Nb2Co3Sn2 (R3m)

Nb2Co3Sn2 was built from Ti2Co3Sn2 (R3m) by replacing Ti by Nb.

Method
We optimised the atoms and lattice with plane-wave PBEsol in VASP, keeping the symmetry. We then ran r2SCAN (VASP) on the result. For comparison we relaxed it with the machine-learned potential PET-OMat-S.

Computing times, on virtual CPUs of a shared Intel Xeon server
Method | k-points | One run
PBEsol (VASP) | 11×11×11 | not given
r2SCAN (VASP) | 11×11×11 | not given
PET-OMat-S | n/a | under 1 s on 1 CPU
PBEsol+DMFT (w2dynamics) | 10×10×10 | 20 min on 16 CPUs
One run is the wall time to compute the 7-atom cell from scratch, at fixed geometry with those k-points, plus any analysis of its bands, orbitals and charges, which differs between methods. DMFT's k-points and times are for primitive cells, which can have fewer atoms, and one run covers its bands and all the iterations of its loop.

The density of states is a broadened average over interpolated bands, and can be 20% or more from the value at the Fermi level itself. The spins were started parallel, and another order may lie lower.

Structure
The crystal is trigonal (R3m). Its primitive cell in extended XYZ format, in Å:
7
Lattice="-2.123 3.6771 0 2.123 3.6771 0 -2.123 -1.2257 -6.9026" pbc="T T T"
Nb -2.123 3.677 -0.001
Nb 0 4.903 -3.334
Co -2.123 3.677 -2.561
Co -2.123 1.226 -5.952
Co 0 2.451 -4.264
Sn -2.123 3.677 -5.211
Sn 0 2.451 -1.605

Properties
Property | PBEsol | PET-OMat-S | r2SCAN
Formation energy (eV/atom) | −0.225 | −0.166 | n/a
Spin moment per atom (μB) | 0.25 | n/a | 0.43
Volume per atom (Å³) | 15.40 | 16.10 | n/a
Bulk modulus (GPa) | n/a | 164 | n/a
Density of states at E_F (states/eV per atom) | 0.95 | n/a | 0.33

It has no band gap in PBEsol, and the states at the Fermi level are mainly Co d and Nb d. Dynamical mean-field theory (PBEsol+DMFT in w2dynamics; U = 7.3 eV and J = 0.88 eV on Co d; U = 3 eV and J = 0.48 eV on Nb d) describes the paramagnet at 600 K. Such results depend on U and J. The paramagnet is a metal whose quasiparticles are damped, so its mass enhancement is rough. It has a mass enhancement of 2.2 and unscreened d moments of up to 0.9 μB.

Stability
At 0 K, PET-OMat-S finds no imaginary vibration in a supercell of 28 atoms.